Crystal record: La2Pb2O7 (Fd-3m)

La2Pb2O7 was derived from La2Sn2O7 (Fd-3m) by replacing Sn by Pb.

How was it computed?
We optimised the atoms and lattice with plane-wave r2SCAN in VASP, keeping the symmetry. We then ran the hybrid HSE06@PBE (GPAW) on the result.

Computing times, on virtual CPUs of a shared server
Method | k-points | One run
r2SCAN (VASP) | 4×4×4 | not given
r2SCAN+rVV10 (VASP) | 4×4×4 | not given
HSE06@PBE (GPAW) | 2×2×2 | 4.7 min on 8 CPUs
One run is the wall time to compute the 22-atom cell from scratch, at fixed geometry with those k-points, plus any analysis of its bands, orbitals and charges, which differs between methods.

Spin-orbit coupling is left out of the properties listed below, though the crystal holds Pb.

Where are the atoms?
The crystal is cubic (Fd-3m). Its primitive cell in extended XYZ format, in Å:
22
Lattice="0 5.508 5.508 5.508 0 5.508 5.508 5.508 0" pbc="T T T"
O 2.754 2.754 2.754
O 0 0 0
O 8.262 5.9 8.262
O 5.508 3.146 5.508
O 8.262 8.262 5.9
O 5.9 8.262 8.262
O 10.624 8.262 8.262
O 8.262 8.262 10.624
O 8.262 10.624 8.262
O 3.146 5.508 5.508
O 7.87 5.508 5.508
O 5.508 7.87 5.508
O 5.508 5.508 3.146
O 5.508 5.508 7.87
Pb 4.131 4.131 6.885
Pb 4.131 6.885 4.131
Pb 6.885 4.131 4.131
Pb 6.885 6.885 6.885
La 4.131 4.131 1.377
La 4.131 1.377 4.131
La 1.377 4.131 4.131
La 1.377 1.377 1.377

What does the calculation predict?
Property | r2SCAN | HSE06@PBE
Band gap (eV) | 1.40 | 2.17
Formation energy (eV/atom) | −2.382 | n/a
Volume per atom (Å³) | 15.19 | n/a
Harmonic-mean electron mass (m_e) | 0.339 | n/a

In r2SCAN the gap is direct; the valence edge is mainly O p; the conduction edge is mainly O p and Pb s.

What has been measured?
The measured lattice constant a is 10.9682 Å (Hallas et al., 2015), while r2SCAN gives 11.016 Å. The measured volume per atom is 14.99 Å³ (Hallas et al., 2015), while r2SCAN gives 15.19 Å³.

What is known of its stability?
At 0 K, the machine-learned potential SevenNet-0 finds no imaginary vibration at the zone centre.